Relaxed structures: Hf3ZrO8

In Hf3ZrO8, every Zr atom was replaced by Si, Ge or Sn. Each began in the structure of Hf3ZrO8, and the atoms and the lattice relaxed within its symmetry.

Hf3ZrO8 (P-4m2), relaxed in revPBE (SIESTA):
{"group": "P-4m2", "cell": {"a": 3.626, "c": 10.601}, "sites": [["Hf", "1d", 0, 0, 0.5], ["Hf", "2f", 0.5, 0.5, 0.2506], ["O", "2g", 0, 0.5, 0.0972], ["O", "2g", 0, 0.5, 0.3466], ["O", "2g", 0, 0.5, 0.596], ["O", "2g", 0, 0.5, 0.8453], ["Zr", "1a", 0, 0, 0]]}

Hf3SiO8 (P-4m2), unstable to distortion according to a learned potential, relaxed in PBEsol (VASP):
{"group": "P-4m2", "cell": {"a": 3.452, "c": 10.434}, "sites": [["Hf", "1d", 0, 0, 0.5], ["Hf", "2f", 0.5, 0.5, 0.2469], ["O", "2g", 0, 0.5, 0.0769], ["O", "2g", 0, 0.5, 0.344], ["O", "2g", 0, 0.5, 0.5977], ["O", "2g", 0, 0.5, 0.8475], ["Si", "1a", 0, 0, 0]]}

Hf3SnO8 (P-4m2), unstable to distortion according to a learned potential, relaxed in r2SCAN (VASP):
{"group": "P-4m2", "cell": {"a": 3.559, "c": 10.48}, "sites": [["Hf", "1d", 0, 0, 0.5], ["Hf", "2f", 0.5, 0.5, 0.252], ["O", "2g", 0, 0.5, 0.0959], ["O", "2g", 0, 0.5, 0.3468], ["O", "2g", 0, 0.5, 0.5952], ["O", "2g", 0, 0.5, 0.8424], ["Sn", "1a", 0, 0, 0]]}

Hf3SnO8 (P-4m2), unstable to distortion according to a learned potential, relaxed in revPBE (SIESTA):
{"group": "P-4m2", "cell": {"a": 3.627, "c": 10.731}, "sites": [["Hf", "1d", 0, 0, 0.5], ["Hf", "2f", 0.5, 0.5, 0.253], ["O", "2g", 0, 0.5, 0.0983], ["O", "2g", 0, 0.5, 0.3461], ["O", "2g", 0, 0.5, 0.5934], ["O", "2g", 0, 0.5, 0.8397], ["Sn", "1a", 0, 0, 0]]}

Hf3GeO8 (P-4m2), held on the lattice of Hf3ZrO8, relaxed in PBEsol (VASP):
{"group": "P-4m2", "cell": {"a": 3.561, "c": 10.285}, "sites": [["Ge", "1a", 0, 0, 0], ["Hf", "1d", 0, 0, 0.5], ["Hf", "2f", 0.5, 0.5, 0.2492], ["O", "2g", 0, 0.5, 0.0868], ["O", "2g", 0, 0.5, 0.3448], ["O", "2g", 0, 0.5, 0.596], ["O", "2g", 0, 0.5, 0.8441]]}
